Crystal record: Na2SrSiS4 (P-421m)

This crystal was modelled from Li2SrGeS4 (I-42m) by replacing Li by Na, then replacing Ge by Si, then rearranging the Na and Sr atoms into a pattern of space group P-421m.

VASP relaxed the cell in r2SCAN, with PBE PAW potentials (Na_pv, Si, S, Sr_sv), a 450 eV cutoff, Gaussian smearing of 0.02 eV. That geometry also served for the hybrid HSE06@PBE (GPAW).

Computing times, on virtual CPUs of a shared Intel Xeon server
Method | k-points | One run
r2SCAN (VASP) | 4×4×3 | not given
r2SCAN (GPAW) | 4×4×3 | 4.9 min on 6 CPUs
HSE06@PBE (GPAW) | 2×2×2 | 1.7 min on 4 CPUs
One run is the wall time to compute the 16-atom cell from scratch, at fixed geometry with those k-points, plus any analysis of its bands, orbitals and charges, which differs between methods.

An atom moved by 1.1 Å as the cell relaxed, so its bonds may not be those that it was built with. The cell's proportions changed by 31% as it relaxed. A machine-learned potential finds that this structure, once disturbed, distorts and gains at least 56 meV per atom. The formation energy's elemental references include the S8 molecule.

Band gap (eV): r2SCAN gives 3.42, HSE06@PBE gives 3.86
Formation energy (eV/atom): r2SCAN gives −1.413
Volume per atom (Å³): r2SCAN gives 27.59
Harmonic-mean electron mass (m_e): r2SCAN gives 0.370

In r2SCAN the gap is nearly direct in this ordered cell; the valence edge is mainly S p; the conduction edge is mainly S s and Na s.

At 0 K, the machine-learned potential PET-MAD-S 1.6 finds it unstable, with imaginary vibration at the zone centre (down to 54i cm⁻¹). In r2SCAN another ordering, of space group I-42m, lies 84 meV/atom lower.

data_Na2SrSiS4
_symmetry_space_group_name_H-M 'P-421m'
_symmetry_Int_Tables_number 113
_cell_length_a 6.855
_cell_length_b 6.855
_cell_length_c 9.393
_cell_angle_alpha 90
_cell_angle_beta 90
_cell_angle_gamma 90
loop_
_atom_site_label
_atom_site_fract_x
_atom_site_fract_y
_atom_site_fract_z
Na1 0 0 0.5
Sr1 0 0 0
S1 0.315 0.185 0.3894
S2 0.688 0.188 0.1485
Si1 0.5 0 0.2698
Na2 0 0.5 0.3707